Relaxed structures: CoAl4

In CoAl4, every Co atom was replaced by Cu, Pt or Au. Each began in the structure of CoAl4, and the atoms and the lattice relaxed within its symmetry.

AuAl4 (Ccce), unstable to distortion according to a learned potential, relaxed in PBEsol:
{"group": "Ccce", "origin": 2, "cell": {"a": 5.521, "b": 11.581, "c": 5.606}, "sites": [["Al", "16i", 0.1743, 0.1082, 0.5626], ["Au", "4a", 0, 0.25, 0.25]]}

PtAl4 (Ccce), held on the lattice of CoAl4, relaxed in PBEsol:
{"group": "Ccce", "origin": 2, "cell": {"a": 5.446, "b": 10.881, "c": 5.456}, "sites": [["Al", "16i", 0.1743, 0.1121, 0.5646], ["Pt", "4a", 0, 0.25, 0.25]]}
